Relaxed structures from a DFT study of Ta on Sb's site in Sb2Te3 (R-3m)

They can include metastable forms and reference structures, such as a clean host or a free molecule. Learned potentials proposed many of the starting structures, and made any amorphous part.

A periodic cell (Sb19TaTe30, charge +2), relaxed in r2SCAN+rVV10:
50
Lattice="10.7161 -3.7122 0 -4.2864 2.4748 -10.3073 0 14.8487 0" pbc="T T T"
Te -2.166 6.19 -10.253
Te 2.141 6.166 -10.28
Te 6.421 6.186 -10.256
Te -0.007 9.886 -10.275
Te 4.28 9.899 -10.303
Te 0.133 2.39 -10.195
Te 4.128 2.401 -10.153
Te 2.168 13.779 -10.198
Ta 2.134 1.234 -8.508
Sb 0.05 12.321 -8.365
Sb -2.168 16.126 -8.381
Sb 6.406 1.248 -8.293
Sb -0.055 4.981 -8.312
Sb 4.289 4.955 -8.289
Sb 2.162 8.633 -8.328
Sb -2.137 8.665 -8.262
Sb 6.46 8.665 -8.32
Sb 4.288 12.311 -8.344
Te 0.165 14.945 -6.854
Te 4.072 0.085 -6.815
Te 2.089 3.483 -6.816
Te -2.182 3.732 -6.61
Te 6.412 3.725 -6.591
Te 0.011 7.404 -6.601
Te 4.305 7.431 -6.617
Te 2.134 11.134 -6.632
Te -2.117 11.192 -6.609
Te 6.42 11.185 -6.642
Te 6.416 -1.211 -3.771
Te 0.046 2.5 -3.656
Te 4.297 2.492 -3.664
Te 8.588 2.467 -3.665
Te 6.457 6.164 -3.679
Te 0.006 9.868 -3.655
Te 4.29 9.891 -3.697
Te 8.62 9.932 -3.729
Te 2.164 13.596 -3.703
Te 2.159 6.171 -3.628
Sb 8.565 -2.469 -2.085
Sb 6.437 8.615 -2.061
Sb 2.104 1.232 -1.973
Sb 6.422 1.256 -2.033
Sb 0.021 12.371 -1.965
Sb 4.281 12.371 -2.046
Sb 4.293 4.938 -1.915
Sb 0.021 5.019 -1.946
Sb 8.577 4.959 -1.927
Sb 2.136 8.694 -1.944
Te 10.701 -3.697 -0.009
Te 2.146 11.168 -0.013

A periodic cell (Sb19TaTe30, atomic moments summing to 1.1 μB), relaxed in r2SCAN+rVV10:
50
Lattice="10.7161 -3.7122 0 -4.2864 2.4748 -10.3073 0 14.8487 0" pbc="T T T"
Te -2.167 6.193 -10.267
Te 2.144 6.17 -10.283
Te 6.432 6.187 -10.276
Te 0.01 9.879 -10.297
Te 4.291 9.907 -10.303
Te 0.124 2.408 -10.216
Te 4.141 2.427 -10.185
Te 2.154 13.757 -10.23
Ta 2.128 1.249 -8.499
Sb 6.465 8.681 -8.351
Sb -2.146 16.111 -8.397
Sb 6.403 1.243 -8.328
Sb -0.018 4.971 -8.295
Sb 4.3 4.965 -8.265
Sb 2.174 8.638 -8.331
Sb -2.118 8.664 -8.287
Sb 0.03 12.341 -8.346
Sb 4.286 12.346 -8.329
Te 4.082 0.116 -6.801
Te 2.104 3.49 -6.811
Te 0.153 14.939 -6.837
Te -2.185 3.734 -6.632
Te 6.421 3.725 -6.608
Te 0.012 7.415 -6.593
Te 4.3 7.444 -6.608
Te 2.136 11.149 -6.627
Te -2.126 11.205 -6.609
Te 6.43 11.189 -6.648
Te 6.436 -1.214 -3.756
Te 4.296 2.482 -3.663
Te 6.438 6.171 -3.66
Te 0.01 9.839 -3.669
Te 4.3 9.864 -3.694
Te 8.623 9.909 -3.724
Te 2.157 13.612 -3.702
Te 0.036 2.489 -3.645
Te 8.581 2.478 -3.647
Te 2.144 6.138 -3.629
Sb 6.432 8.637 -2.052
Sb 8.539 -2.477 -2.024
Sb 2.107 1.238 -1.99
Sb 6.404 1.267 -2.019
Sb 0.008 12.36 -1.992
Sb 4.29 12.357 -2.036
Sb 0.008 4.983 -1.94
Sb 4.278 4.954 -1.871
Sb 8.56 4.964 -1.905
Sb 2.111 8.648 -1.946
Te 10.706 11.139 -0.02
Te 2.157 11.151 -0.024

A periodic cell (Sb19TaTe30, charge +1, atomic moments summing to 0.6 μB), relaxed in r2SCAN+rVV10:
50
Lattice="10.7161 -3.7122 0 -4.2864 2.4748 -10.3073 0 14.8487 0" pbc="T T T"
Te -2.169 6.193 -10.258
Te 2.145 6.174 -10.277
Te 6.434 6.188 -10.278
Te 0.003 9.883 -10.295
Te 4.28 9.895 -10.302
Te 0.122 2.397 -10.202
Te 4.138 2.421 -10.173
Te 2.15 13.767 -10.222
Ta 2.13 1.245 -8.485
Sb 4.28 12.321 -8.351
Sb -2.155 16.115 -8.388
Sb 6.391 1.259 -8.313
Sb -0.047 4.971 -8.298
Sb 4.298 4.96 -8.274
Sb 2.163 8.637 -8.321
Sb -2.126 8.676 -8.275
Sb 6.458 8.667 -8.33
Sb 0.034 12.341 -8.342
Te 4.081 0.08 -6.806
Te 2.1 3.497 -6.819
Te 0.155 14.933 -6.836
Te 6.416 11.184 -6.652
Te -2.184 3.727 -6.623
Te 6.415 3.728 -6.597
Te 0.006 7.411 -6.595
Te 4.291 7.441 -6.602
Te -2.13 11.203 -6.596
Te 2.135 11.151 -6.627
Te 6.434 -1.204 -3.762
Te 0.046 2.498 -3.658
Te 4.298 2.484 -3.657
Te 8.586 2.465 -3.663
Te 6.444 6.166 -3.667
Te 0.009 9.868 -3.666
Te 4.298 9.875 -3.703
Te 8.627 9.909 -3.732
Te 2.157 13.601 -3.707
Te 2.15 6.145 -3.632
Sb 6.437 8.636 -2.058
Sb 4.293 12.355 -2.055
Sb 8.566 -2.478 -2.045
Sb 2.112 1.233 -1.993
Sb 6.427 1.259 -2.025
Sb 0.017 4.995 -1.952
Sb 0.02 12.368 -1.975
Sb 4.292 4.962 -1.878
Sb 8.574 4.964 -1.931
Sb 2.124 8.659 -1.941
Te 10.704 -3.699 -0.011
Te 2.153 11.153 -0.018

A periodic cell (Sb37TaTe57, charge +2), relaxed in r2SCAN+rVV10:
95
Lattice="-4.2864 9.8991 -10.3073 -15.0026 3.7122 0 -4.2864 12.3739 10.3073" pbc="T T T"
Te -4.287 9.897 -10.305
Sb -12.884 12.346 -8.341
Sb -8.581 12.347 -8.331
Sb -17.16 12.358 -8.332
Te -4.281 7.419 -6.653
Te -14.998 11.12 -6.662
Te -17.141 14.843 -6.659
Te -12.852 14.822 -6.67
Te -8.568 14.819 -6.655
Te -10.717 11.125 -6.648
Te -6.419 11.126 -6.649
Te -4.305 9.898 -3.655
Te -12.852 17.327 -3.705
Te -10.716 6.192 -3.637
Te -6.429 6.213 -3.633
Te -17.133 9.922 -3.639
Te -12.842 9.904 -3.621
Te -8.558 9.886 -3.635
Te -15.004 13.599 -3.636
Te -10.709 13.609 -3.62
Te -6.411 13.611 -3.64
Te -17.167 17.312 -3.635
Te -8.555 17.319 -3.645
Sb -4.278 4.916 -1.992
Sb -12.849 4.965 -1.968
Sb -6.432 8.661 -1.979
Sb -17.134 12.372 -1.996
Sb -8.604 12.409 -2.003
Sb -19.294 16.104 -1.983
Sb -14.979 16.111 -1.981
Sb -10.684 16.143 -1.953
Sb -12.832 19.836 -1.973
Sb -8.538 19.808 -1.965
Sb -8.576 4.956 -1.939
Sb -14.974 8.676 -1.947
Sb -10.699 8.653 -1.933
Sb -12.867 12.35 -1.909
Sb -6.397 16.107 -1.938
Sb -17.161 19.82 -1.934
Te -10.714 3.714 0.006
Te -6.422 3.724 0.019
Te -2.142 3.721 0.021
Te -12.856 7.428 0.006
Te -8.571 7.423 0.018
Te -15.01 11.144 0
Te -10.701 11.138 0.026
Te -12.852 14.842 0.031
Te -8.572 14.84 0.02
Te -19.289 18.557 0.003
Te -15.008 18.571 0.023
Te -10.724 18.564 0.004
Te -21.437 22.273 0.004
Te -17.15 22.276 -0.003
Te -12.863 22.272 0.004
Te -4.3 7.619 0.142
Te -17.288 14.772 0.123
Te -6.272 11.026 0.156
Ta -4.302 9.892 1.807
Sb -6.453 6.129 1.969
Sb -15.014 6.158 1.965
Sb -10.743 6.174 1.956
Sb -17.18 9.849 1.951
Sb -12.901 9.904 1.957
Sb -8.624 9.887 1.983
Sb -14.976 13.647 1.955
Sb -10.728 13.615 1.992
Sb -6.47 13.609 1.969
Sb -12.854 17.332 1.979
Sb -8.597 17.322 1.969
Sb -17.107 17.351 1.959
Sb -19.302 21.016 1.962
Sb -14.991 21.042 1.977
Sb -10.725 21.029 1.978
Te -17.348 12.488 3.424
Te -19.285 15.863 3.431
Te -6.249 8.759 3.488
Te -15.037 8.669 3.622
Te -10.743 8.678 3.637
Te -6.436 16.069 3.634
Te -17.141 19.785 3.648
Te -12.889 12.387 3.654
Te -8.588 12.382 3.662
Te -14.987 16.102 3.655
Te -10.719 16.099 3.67
Te -12.854 19.806 3.665
Te -15.006 11.14 6.68
Te -10.724 11.143 6.662
Te -6.422 11.162 6.655
Te -17.161 14.852 6.657
Te -12.866 14.861 6.667
Te -8.58 14.886 6.679
Te -19.296 18.571 6.666
Sb -14.996 13.633 8.345
Sb -6.385 13.611 8.348
Sb -10.735 13.597 8.357

A periodic cell (Sb37TaTe57, atomic moments summing to 1.2 μB), relaxed in r2SCAN+rVV10:
95
Lattice="-4.2864 9.8991 -10.3073 -15.0026 3.7122 0 -4.2864 12.3739 10.3073" pbc="T T T"
Te -19.286 13.61 -10.3
Sb -17.15 12.368 -8.329
Sb -12.867 12.359 -8.347
Sb -8.581 12.358 -8.343
Te -14.992 11.141 -6.653
Te -10.709 11.133 -6.658
Te -6.426 11.133 -6.655
Te -17.144 14.849 -6.652
Te -12.858 14.841 -6.656
Te -4.285 7.418 -6.65
Te -8.572 14.826 -6.644
Te -12.86 17.311 -3.679
Te -10.711 6.186 -3.642
Te -6.415 6.211 -3.621
Te -17.14 9.908 -3.641
Te -12.842 9.903 -3.628
Te -8.547 9.895 -3.63
Te -4.306 9.914 -3.646
Te -15.002 13.601 -3.625
Te -10.696 13.601 -3.618
Te -6.417 13.619 -3.634
Te -17.177 17.32 -3.629
Te -8.566 17.314 -3.624
Sb -12.853 4.956 -1.966
Sb -4.265 4.953 -1.962
Sb -14.98 8.666 -1.956
Sb -17.143 12.376 -1.966
Sb -8.583 12.398 -1.988
Sb -19.289 16.105 -1.958
Sb -14.99 16.093 -1.963
Sb -12.869 19.805 -1.959
Sb -8.566 19.807 -1.962
Sb -8.562 4.954 -1.948
Sb -10.693 8.657 -1.942
Sb -6.413 8.678 -1.941
Sb -12.858 12.364 -1.917
Sb -10.696 16.103 -1.923
Sb -6.406 16.106 -1.931
Sb -17.143 19.815 -1.943
Te -10.714 3.713 0.008
Te -6.427 3.707 0.001
Te -2.135 3.708 0.006
Te -12.853 7.427 0.004
Te -8.568 7.416 0.017
Te -15.01 11.14 0.006
Te -10.707 11.137 0.016
Te -12.858 14.845 0.015
Te -8.579 14.845 0.013
Te -19.284 18.566 0.02
Te -15.003 18.575 0.006
Te -10.72 18.557 0.014
Te -21.435 22.277 0.017
Te -17.148 22.272 0.008
Te -12.858 22.263 0.005
Te -4.291 7.586 0.128
Te -6.297 11.052 0.147
Te -17.277 14.786 0.122
Ta -4.298 9.897 1.823
Sb -15.011 6.172 1.97
Sb -10.729 6.179 1.96
Sb -6.445 6.158 2.007
Sb -17.173 9.876 1.965
Sb -12.879 9.898 1.968
Sb -8.59 9.891 1.984
Sb -15.004 13.611 1.983
Sb -10.726 13.612 1.98
Sb -6.442 13.611 1.997
Sb -17.145 17.345 2.013
Sb -12.882 17.318 1.976
Sb -8.591 17.315 1.976
Sb -19.3 21.027 1.972
Sb -15.005 21.026 1.971
Sb -10.725 21.024 1.975
Te -6.255 8.755 3.504
Te -17.327 12.472 3.466
Te -19.288 15.871 3.464
Te -15.021 8.673 3.64
Te -10.721 8.665 3.644
Te -12.876 12.374 3.663
Te -8.586 12.379 3.663
Te -15.006 16.083 3.674
Te -10.726 16.093 3.663
Te -6.425 16.083 3.662
Te -17.15 19.808 3.674
Te -12.858 19.796 3.658
Te -15.01 11.145 6.68
Te -10.721 11.139 6.665
Te -6.428 11.152 6.674
Te -17.157 14.852 6.659
Te -12.865 14.851 6.667
Te -8.577 14.899 6.696
Te -19.29 18.561 6.668
Sb -15.002 13.623 8.343
Sb -10.717 13.631 8.367
Sb -6.408 13.618 8.366

A periodic cell (Sb37TaTe57, charge +1, atomic moments summing to 0.6 μB), relaxed in r2SCAN+rVV10:
95
Lattice="-4.2864 9.8991 -10.3073 -15.0026 3.7122 0 -4.2864 12.3739 10.3073" pbc="T T T"
Te -4.291 9.899 -10.301
Sb -17.163 12.366 -8.327
Sb -12.885 12.352 -8.338
Sb -8.586 12.356 -8.338
Te -4.286 7.42 -6.651
Te -15.002 11.133 -6.656
Te -10.719 11.13 -6.651
Te -6.43 11.13 -6.652
Te -17.154 14.848 -6.655
Te -12.859 14.835 -6.67
Te -8.571 14.827 -6.653
Te -4.312 9.905 -3.65
Te -12.86 17.321 -3.696
Te -10.716 6.196 -3.635
Te -6.431 6.214 -3.627
Te -17.139 9.921 -3.641
Te -12.846 9.901 -3.618
Te -8.558 9.892 -3.629
Te -15.009 13.596 -3.63
Te -10.706 13.599 -3.613
Te -6.418 13.62 -3.637
Te -17.181 17.32 -3.632
Te -8.569 17.315 -3.632
Sb -4.285 4.925 -1.988
Sb -12.854 4.96 -1.967
Sb -17.141 12.371 -1.993
Sb -8.602 12.403 -1.999
Sb -19.304 16.109 -1.975
Sb -14.978 16.111 -1.985
Sb -12.842 19.826 -1.968
Sb -8.559 19.809 -1.962
Sb -8.576 4.961 -1.939
Sb -14.982 8.668 -1.947
Sb -10.702 8.66 -1.934
Sb -6.429 8.672 -1.947
Sb -12.865 12.348 -1.9
Sb -10.688 16.115 -1.924
Sb -6.414 16.113 -1.932
Sb -17.166 19.822 -1.934
Te -10.72 3.718 0.011
Te -6.428 3.725 0.016
Te -2.148 3.713 0.008
Te -12.863 7.428 0.007
Te -8.573 7.426 0.021
Te -15.015 11.14 0.004
Te -10.709 11.143 0.022
Te -12.864 14.845 0.025
Te -8.584 14.846 0.011
Te -19.298 18.561 0.015
Te -15.014 18.571 0.021
Te -10.723 18.56 0.009
Te -21.442 22.276 0.013
Te -17.156 22.273 0.007
Te -12.867 22.265 0.009
Te -4.292 7.601 0.146
Te -17.287 14.778 0.121
Te -6.294 11.05 0.158
Ta -4.295 9.897 1.784
Sb -15.027 6.172 1.969
Sb -10.744 6.181 1.962
Sb -6.451 6.155 1.981
Sb -17.171 9.874 1.979
Sb -12.898 9.9 1.966
Sb -8.609 9.887 1.987
Sb -14.999 13.622 1.975
Sb -10.731 13.617 1.984
Sb -6.452 13.609 1.996
Sb -17.139 17.344 1.976
Sb -12.873 17.325 1.972
Sb -8.6 17.312 1.978
Sb -19.316 21.017 1.977
Sb -15.006 21.037 1.978
Sb -10.732 21.024 1.979
Te -6.253 8.761 3.497
Te -17.346 12.478 3.452
Te -19.297 15.865 3.457
Te -15.023 8.673 3.644
Te -10.737 8.674 3.643
Te -12.888 12.381 3.656
Te -8.591 12.382 3.662
Te -15 16.095 3.657
Te -10.728 16.096 3.668
Te -6.433 16.081 3.663
Te -17.156 19.789 3.66
Te -12.863 19.801 3.663
Te -10.731 11.145 6.674
Te -15.017 11.153 6.683
Te -6.43 11.157 6.665
Te -17.163 14.852 6.659
Te -12.868 14.862 6.674
Te -8.585 14.887 6.69
Te -19.299 18.562 6.671
Sb -15.007 13.631 8.349
Sb -10.741 13.607 8.373
Sb -6.398 13.628 8.374

A periodic cell (Sb37TaTe57, charge +2), relaxed in r2SCAN+rVV10:
95
Lattice="-4.2864 9.8991 -10.3073 -15.0026 3.7122 0 -4.2864 12.3739 10.3073" pbc="T T T"
Te -4.286 9.901 -10.302
Sb -17.146 12.366 -8.307
Sb -12.872 12.36 -8.316
Sb -8.579 12.357 -8.311
Te -4.286 7.423 -6.616
Te -15.004 11.125 -6.618
Te -10.722 11.126 -6.611
Te -6.428 11.129 -6.613
Te -17.148 14.848 -6.616
Te -12.847 14.849 -6.627
Te -8.574 14.83 -6.614
Te -10.715 6.185 -3.669
Te -6.436 6.211 -3.665
Te -17.132 9.919 -3.675
Te -12.846 9.898 -3.66
Te -8.557 9.883 -3.669
Te -4.287 9.895 -3.702
Te -15.002 13.593 -3.669
Te -10.693 13.601 -3.661
Te -6.405 13.607 -3.675
Te -17.163 17.313 -3.674
Te -12.87 17.318 -3.664
Te -8.576 17.328 -3.681
Sb -8.59 4.948 -1.951
Sb -4.287 4.912 -2.01
Sb -12.858 4.951 -1.987
Sb -10.716 8.646 -1.952
Sb -14.985 8.664 -1.967
Sb -6.438 8.658 -2
Sb -17.148 12.374 -2.01
Sb -8.604 12.396 -2.015
Sb -19.296 16.089 -2.002
Sb -14.971 16.114 -2.009
Sb -10.685 16.124 -1.961
Sb -6.411 16.106 -1.959
Sb -17.165 19.814 -1.959
Sb -12.846 19.841 -1.979
Sb -8.547 19.804 -1.98
Sb -12.875 12.352 -1.93
Te -10.715 3.713 0.009
Te -6.425 3.722 0.024
Te -2.146 3.722 0.022
Te -12.857 7.424 0.007
Te -8.572 7.425 0.018
Te -15.004 11.139 0
Te -10.706 11.136 0.025
Te -12.868 14.848 0.025
Te -8.57 14.839 0.024
Te -19.291 18.558 -0.006
Te -15.011 18.557 0.013
Te -10.72 18.563 0.004
Te -21.438 22.275 0.001
Te -17.152 22.278 -0.005
Te -12.863 22.275 0.011
Te -4.287 7.606 0.145
Te -6.278 11.046 0.148
Te -17.308 14.76 0.142
Ta -4.295 9.896 1.812
Sb -6.436 6.147 1.975
Sb -15.009 6.168 1.985
Sb -10.73 6.182 1.976
Sb -17.166 9.861 1.984
Sb -12.883 9.909 1.977
Sb -8.603 9.904 1.992
Sb -14.98 13.645 1.973
Sb -10.724 13.625 1.999
Sb -6.46 13.61 1.985
Sb -17.106 17.343 1.972
Sb -12.845 17.338 1.993
Sb -8.586 17.33 1.983
Sb -19.296 21.018 1.981
Sb -14.988 21.043 1.987
Sb -10.716 21.041 1.995
Te -6.24 8.772 3.469
Te -17.342 12.489 3.463
Te -19.286 15.866 3.463
Te -15.025 8.666 3.674
Te -10.719 8.675 3.679
Te -12.89 12.395 3.679
Te -8.592 12.385 3.696
Te -14.995 16.101 3.688
Te -10.719 16.102 3.699
Te -6.436 16.068 3.673
Te -17.147 19.785 3.673
Te -12.859 19.81 3.692
Te -15.013 11.142 6.631
Te -10.72 11.147 6.625
Te -6.426 11.14 6.619
Te -17.156 14.849 6.614
Te -12.858 14.858 6.636
Te -8.57 14.876 6.642
Te -19.29 18.557 6.63
Sb -15.006 13.622 8.322
Sb -10.739 13.595 8.342
Sb -6.394 13.6 8.334

A periodic cell (Sb37TaTe57, charge +1, atomic moments summing to 0.6 μB), relaxed in r2SCAN+rVV10:
95
Lattice="-4.2864 9.8991 -10.3073 -15.0026 3.7122 0 -4.2864 12.3739 10.3073" pbc="T T T"
Te -4.293 9.898 -10.299
Sb -17.153 12.375 -8.302
Sb -12.874 12.367 -8.312
Sb -8.579 12.366 -8.317
Te -4.293 7.426 -6.611
Te -15.007 11.137 -6.611
Te -10.723 11.132 -6.611
Te -6.436 11.134 -6.614
Te -8.572 14.838 -6.607
Te -17.154 14.857 -6.61
Te -12.849 14.855 -6.619
Te -10.72 6.187 -3.67
Te -6.436 6.205 -3.664
Te -17.139 9.925 -3.676
Te -12.85 9.897 -3.66
Te -8.563 9.891 -3.668
Te -4.297 9.902 -3.691
Te -15.008 13.595 -3.666
Te -10.701 13.596 -3.657
Te -6.413 13.611 -3.674
Te -17.174 17.322 -3.672
Te -12.878 17.314 -3.66
Te -8.583 17.322 -3.675
Sb -12.865 4.947 -1.984
Sb -4.298 4.921 -2.01
Sb -8.588 4.954 -1.955
Sb -14.992 8.657 -1.967
Sb -10.716 8.651 -1.956
Sb -6.435 8.666 -1.969
Sb -17.152 12.373 -2.003
Sb -8.605 12.389 -2.013
Sb -19.305 16.096 -1.997
Sb -14.963 16.116 -2.013
Sb -6.427 16.111 -1.958
Sb -17.172 19.812 -1.958
Sb -12.854 19.828 -1.973
Sb -8.573 19.806 -1.984
Sb -12.874 12.35 -1.923
Sb -10.68 16.096 -1.933
Te -10.72 3.717 0.015
Te -6.429 3.727 0.021
Te -2.15 3.707 0.003
Te -12.861 7.426 0.008
Te -8.574 7.427 0.022
Te -15.009 11.136 0.005
Te -10.709 11.139 0.022
Te -12.879 14.848 0.02
Te -8.584 14.846 0.011
Te -19.302 18.564 0.009
Te -15.023 18.557 0.017
Te -10.727 18.557 0.009
Te -21.442 22.277 0.008
Te -17.158 22.28 0.004
Te -12.87 22.269 0.015
Te -4.284 7.591 0.145
Te -6.293 11.063 0.148
Te -17.304 14.769 0.143
Ta -4.284 9.906 1.809
Sb -15.019 6.182 1.987
Sb -10.73 6.187 1.988
Sb -6.428 6.17 1.988
Sb -17.155 9.88 2.009
Sb -12.881 9.906 1.987
Sb -8.588 9.904 2.001
Sb -15.001 13.624 1.994
Sb -10.725 13.623 1.995
Sb -6.446 13.615 2.01
Sb -17.137 17.34 1.987
Sb -12.866 17.329 1.99
Sb -8.588 17.322 1.991
Sb -19.308 21.022 1.994
Sb -15.002 21.04 1.99
Sb -10.723 21.035 1.998
Te -6.248 8.772 3.492
Te -17.338 12.471 3.491
Te -19.301 15.88 3.485
Te -15.013 8.672 3.695
Te -10.717 8.673 3.689
Te -12.888 12.389 3.686
Te -8.594 12.386 3.703
Te -15.012 16.095 3.694
Te -10.726 16.098 3.699
Te -6.432 16.082 3.7
Te -17.155 19.785 3.685
Te -12.868 19.804 3.694
Te -10.727 11.148 6.636
Te -6.44 11.13 6.628
Te -15.021 11.151 6.632
Te -17.164 14.849 6.615
Te -12.863 14.856 6.641
Te -8.578 14.876 6.646
Te -19.295 18.552 6.633
Sb -15.018 13.623 8.324
Sb -10.747 13.6 8.355
Sb -6.412 13.622 8.357

A periodic cell (Sb19TaTe30, charge +2), relaxed in HSE06:
50
Lattice="10.7161 -3.7122 0 -4.2864 2.4748 -10.3073 0 14.8487 0" pbc="T T T"
Te -2.157 6.184 -10.255
Te 2.14 6.17 -10.286
Te 6.414 6.182 -10.265
Te -0.009 9.896 -10.274
Te 4.283 9.905 -10.297
Te 0.141 2.387 -10.186
Te 2.166 13.786 -10.191
Te 4.118 2.398 -10.141
Ta 2.133 1.225 -8.556
Sb 0.061 12.321 -8.367
Sb 4.281 12.321 -8.352
Sb -2.162 16.13 -8.394
Sb 6.4 1.247 -8.301
Sb -0.053 4.974 -8.319
Sb 4.288 4.951 -8.293
Sb 2.161 8.626 -8.346
Sb -2.129 8.663 -8.286
Sb 6.465 8.66 -8.334
Te 4.058 0.102 -6.861
Te 2.094 3.47 -6.873
Te 0.186 14.956 -6.902
Te 4.307 7.436 -6.66
Te 2.139 11.13 -6.67
Te -2.113 11.181 -6.653
Te 6.413 11.178 -6.693
Te -2.188 3.731 -6.649
Te 6.42 3.725 -6.633
Te 0.003 7.409 -6.64
Te 6.427 -1.221 -3.731
Te 4.28 9.895 -3.662
Te 8.606 9.929 -3.678
Te 2.171 13.587 -3.661
Te 0.038 2.49 -3.606
Te 4.309 2.499 -3.617
Te 8.586 2.466 -3.628
Te 2.147 6.176 -3.578
Te 6.458 6.184 -3.634
Te 0.005 9.869 -3.62
Sb 8.562 -2.476 -2.069
Sb 2.098 1.233 -1.969
Sb 6.42 1.253 -2.025
Sb 6.43 8.616 -2.045
Sb 4.28 12.372 -2.032
Sb 4.292 4.944 -1.891
Sb 0.025 5.031 -1.94
Sb 8.583 4.962 -1.91
Sb 2.13 8.705 -1.929
Sb 0.027 12.366 -1.945
Te 10.708 -3.703 -0.005
Te 2.143 11.162 -0.016

A periodic cell (Sb19TaTe30, charge +1, net moment 1 μB), relaxed in HSE06:
50
Lattice="10.7161 -3.7122 0 -4.2864 2.4748 -10.3073 0 14.8487 0" pbc="T T T"
Te -2.162 6.193 -10.261
Te 2.144 6.179 -10.287
Te 6.433 6.189 -10.292
Te -0.003 9.883 -10.299
Te 4.284 9.898 -10.3
Te 0.134 2.394 -10.19
Te 4.132 2.413 -10.163
Te 2.149 13.772 -10.218
Ta 2.133 1.238 -8.535
Sb 4.275 12.331 -8.364
Sb -2.147 16.114 -8.399
Sb 6.385 1.25 -8.326
Sb -0.044 4.964 -8.305
Sb 4.292 4.951 -8.28
Sb 2.16 8.635 -8.338
Sb -2.126 8.674 -8.299
Sb 6.458 8.662 -8.339
Sb 0.039 12.352 -8.345
Te 4.069 0.094 -6.857
Te 2.113 3.495 -6.879
Te 0.171 14.935 -6.889
Te -2.183 3.721 -6.658
Te 2.138 11.15 -6.667
Te 6.409 11.173 -6.701
Te 6.417 3.726 -6.639
Te -0.004 7.42 -6.633
Te 4.29 7.445 -6.643
Te -2.129 11.192 -6.639
Te 6.445 -1.216 -3.708
Te 4.29 9.885 -3.662
Te 8.608 9.907 -3.673
Te 2.16 13.595 -3.665
Te 0.043 2.489 -3.609
Te 4.308 2.486 -3.614
Te 8.583 2.465 -3.629
Te 2.138 6.158 -3.583
Te 6.446 6.179 -3.626
Te 0.007 9.868 -3.629
Sb 8.567 -2.478 -2.014
Sb 2.112 1.236 -1.99
Sb 6.425 1.257 -2.02
Sb 6.435 8.634 -2.044
Sb 0.019 12.364 -1.961
Sb 4.29 12.358 -2.031
Sb 0.025 5.009 -1.946
Sb 4.294 4.97 -1.855
Sb 8.578 4.963 -1.914
Sb 2.122 8.671 -1.926
Te 10.712 -3.707 -0.007
Te 2.145 11.148 -0.017

A periodic cell (Sb19TaTe30, net moment 2 μB), relaxed in HSE06:
50
Lattice="10.7161 -3.7122 0 -4.2864 2.4748 -10.3073 0 14.8487 0" pbc="T T T"
Te -2.169 6.204 -10.281
Te 2.14 6.172 -10.298
Te -4.281 9.908 -10.299
Te 0.001 9.871 -10.305
Te 4.289 9.895 -10.302
Te 0.135 2.403 -10.217
Te 4.141 2.412 -10.178
Te 2.156 13.754 -10.219
Ta 2.133 1.243 -8.531
Sb 2.168 8.645 -8.35
Sb 6.46 8.682 -8.351
Sb -2.126 16.114 -8.408
Sb 6.391 1.232 -8.332
Sb -0.006 4.954 -8.293
Sb 4.292 4.957 -8.28
Sb -2.124 8.662 -8.315
Sb 0.025 12.356 -8.342
Sb 4.287 12.357 -8.331
Te 4.092 0.1 -6.852
Te 2.117 3.504 -6.866
Te 0.16 14.929 -6.891
Te -2.17 3.721 -6.659
Te 4.29 7.447 -6.654
Te 2.138 11.153 -6.666
Te 6.43 11.178 -6.685
Te 6.413 3.723 -6.644
Te 0.007 7.427 -6.637
Te -2.126 11.187 -6.644
Te 6.441 -1.244 -3.704
Te 4.297 9.871 -3.659
Te 8.595 9.903 -3.669
Te 0.037 2.483 -3.606
Te 4.307 2.475 -3.615
Te 8.584 2.475 -3.624
Te 2.125 6.155 -3.584
Te 6.442 6.189 -3.617
Te 0.012 9.858 -3.631
Te 2.154 13.609 -3.647
Sb 8.541 -2.474 -1.992
Sb 2.103 1.245 -1.986
Sb 6.418 1.261 -2.014
Sb 6.425 8.65 -2.043
Sb 0.004 12.369 -1.975
Sb 4.297 12.358 -1.999
Sb 0.009 4.994 -1.939
Sb 4.278 4.969 -1.86
Sb 8.566 4.97 -1.903
Sb 2.11 8.659 -1.933
Te 2.148 11.148 -0.022
Te -0.004 14.847 -0.016

A periodic cell (Sb19TaTe30, charge +2), relaxed in DD-RSH-CAM:
50
Lattice="10.7161 -3.7122 0 -4.2864 2.4748 -10.3073 0 14.8487 0" pbc="T T T"
Te -2.162 6.186 -10.253
Te 2.14 6.168 -10.285
Te 6.417 6.182 -10.262
Te -0.01 9.892 -10.273
Te 4.28 9.902 -10.299
Te 0.136 2.39 -10.183
Te 2.169 13.781 -10.188
Te 4.122 2.403 -10.14
Ta 2.134 1.228 -8.539
Sb 0.056 12.321 -8.361
Sb -2.164 16.127 -8.384
Sb 6.402 1.247 -8.292
Sb -0.056 4.978 -8.309
Sb 4.289 4.956 -8.282
Sb 2.159 8.629 -8.333
Sb -2.132 8.665 -8.272
Sb 6.463 8.66 -8.325
Sb 4.284 12.319 -8.344
Te 2.089 3.467 -6.855
Te 0.183 14.952 -6.884
Te 4.055 0.1 -6.842
Te 6.414 11.179 -6.661
Te -2.188 3.729 -6.615
Te 6.416 3.724 -6.601
Te 0.004 7.412 -6.61
Te 4.308 7.441 -6.63
Te 2.136 11.131 -6.642
Te -2.117 11.185 -6.621
Te 6.424 -1.219 -3.762
Te 8.589 2.466 -3.655
Te 6.461 6.176 -3.667
Te 4.286 9.893 -3.693
Te 8.613 9.925 -3.712
Te 2.171 13.586 -3.688
Te 0.039 2.5 -3.63
Te 4.307 2.501 -3.643
Te 2.154 6.179 -3.605
Te 0.007 9.866 -3.647
Sb 8.562 -2.475 -2.081
Sb 6.431 8.617 -2.057
Sb 2.104 1.231 -1.977
Sb 6.422 1.251 -2.033
Sb 0.025 12.367 -1.96
Sb 4.283 12.369 -2.041
Sb 4.293 4.947 -1.905
Sb 0.021 5.025 -1.944
Sb 8.58 4.96 -1.922
Sb 2.134 8.7 -1.941
Te 10.705 -3.7 -0.009
Te 2.144 11.163 -0.015
